Relaxed structures: AlInN2

Films of AlInN2 with (11-20) faces were cut to different thicknesses. Each has the bulk's composition, and bare surfaces. Indices refer to the conventional cell of the ordered crystal (R-3m). The in-plane lattice was held at the bulk's, and all atoms relaxed.

The (11-20) surface of AlInN2 (R-3m), 4.6 Å film, relaxed in LDA (VASP):
12
Lattice="5.3533 0 0 -1.7416 4.9937 0 0 0 16.0534" pbc="T T F"
In 2.677 0 6.348
N 0.694 1.26 6.594
N 2.918 3.734 6.594
Al -0.871 2.497 6.723
Al 0 0 8.027
N 3.736 1.217 8.027
In 1.806 2.497 8.027
N -0.124 3.776 8.027
Al -0.871 2.497 9.33
N 0.694 1.26 9.46
N 2.918 3.734 9.46
In 2.677 0 9.706

The (11-20) surface of AlInN2 (R-3m), 6.1 Å film, relaxed in LDA (VASP):
16
Lattice="5.3533 0 0 -1.7416 4.9937 0 0 0 17.5801" pbc="T T F"
In 2.677 0 6.325
N 0.717 1.322 6.531
N 2.895 3.671 6.531
Al -0.871 2.497 6.823
Al 0 0 7.67
N 3.731 1.142 7.91
N -0.119 3.851 7.91
In 1.806 2.497 7.967
In 2.677 0 9.613
N 0.752 1.354 9.67
N 2.86 3.639 9.67
Al -0.871 2.497 9.91
Al 0 0 10.757
N 3.765 1.174 11.049
N -0.154 3.819 11.049
In 1.806 2.497 11.255

The (11-20) surface of AlInN2 (R-3m), 7.6 Å film, relaxed in LDA (VASP):
20
Lattice="5.3533 0 0 -1.7416 4.9937 0 0 0 19.1068" pbc="T T F"
In 2.677 0 6.346
N 0.712 1.248 6.589
N 2.899 3.746 6.589
Al -0.871 2.497 6.775
Al 0 0 7.957
N 3.736 1.239 8.002
In 1.806 2.497 7.951
N -0.124 3.755 8.002
In 2.677 0 9.553
N 0.731 1.227 9.553
Al -0.871 2.497 9.553
N 2.881 3.767 9.553
Al 0 0 11.15
N 3.736 1.239 11.105
N -0.124 3.755 11.105
In 1.806 2.497 11.155
Al -0.871 2.497 12.332
N 0.712 1.248 12.518
N 2.899 3.746 12.518
In 2.677 0 12.761

The (11-20) surface of AlInN2 (R-3m), 9.2 Å film, relaxed in LDA (VASP):
24
Lattice="5.3533 0 0 -1.7416 4.9937 0 0 0 20.6334" pbc="T T F"
In 2.677 0 6.331
N 0.709 1.261 6.569
N 2.902 3.733 6.569
Al -0.871 2.497 6.79
Al 0 0 7.881
In 1.806 2.497 7.923
N 3.726 1.212 7.963
N -0.114 3.781 7.963
In 2.677 0 9.537
N 0.732 1.244 9.576
N 2.88 3.749 9.576
Al -0.871 2.497 9.685
Al 0 0 10.949
N 3.751 1.252 11.057
In 1.806 2.497 11.096
N -0.139 3.741 11.057
In 2.677 0 12.71
N 0.757 1.285 12.671
N 2.855 3.709 12.671
Al -0.871 2.497 12.753
Al 0 0 13.843
N 3.773 1.236 14.064
N -0.161 3.758 14.064
In 1.806 2.497 14.303
